GaSb3Se3Te3 (Cm)

This crystal was built from BiSb3Se3Te3 (R3m; itself made from BiSb3Te6 by substitution) by replacing Bi by Ga.

How was it computed?
VASP relaxed the cell in PBE+D3(BJ), with PBE PAW potentials (Ga_d, Se, Sb, Te), a 450 eV cutoff, Gaussian smearing of 0.1 eV.

Computing times, on virtual CPUs of a shared server
Method | k-points | One run
PBE+D3(BJ) (VASP) | 9×9×2 | 3.8 min on 2 CPUs
One run is the wall time to compute the 10-atom cell from scratch, at fixed geometry with those k-points, plus any analysis of its bands, orbitals and charges, which differs between methods.

The relaxed crystal lies within 0.1 Å of the higher symmetry R3m. In a test of crystals so near a higher symmetry, about one in twenty had stopped over 1 meV per atom short of its minimum. The density of states is a broadened average over interpolated bands, and can be 20% or more from the value at the Fermi level itself. The orbitals' densities at the program's own Fermi level add up to more than the PBE+D3(BJ) density of states. Two such values in three are over 10% too low, and some by half.

What does the calculation predict?
Property | PBE+D3(BJ)
Formation energy (eV/atom) | −0.209
Volume per atom (Å³) | 27.45
Density of states at E_F (states/eV per atom) | 0.11

It has no band gap in PBE+D3(BJ), and the states at the Fermi level are mainly Se p and Te p.

Where are the atoms?
The crystal is monoclinic (Cm). Its primitive cell in JSON:
{"lattice_angstrom": [[2.0455, -3.5452, 0.0046], [4.093, 0.0012, 0.0046], [-2.0254, 1.1694, 18.9097]], "species": ["Se", "Se", "Se", "Sb", "Sb", "Sb", "Te", "Te", "Te", "Ga"], "fractional": [[0.3931, 0.3931, 0.1825], [0.8941, 0.8941, 0.6805], [0.002, 0.002, 0.0059], [0.3032, 0.3032, 0.9086], [0.7001, 0.7001, 0.1014], [0.1994, 0.1994, 0.5988], [0.1066, 0.1066, 0.3215], [0.6057, 0.6057, 0.8137], [0.4994, 0.4994, 0.4932], [0.7966, 0.7966, 0.3939]]}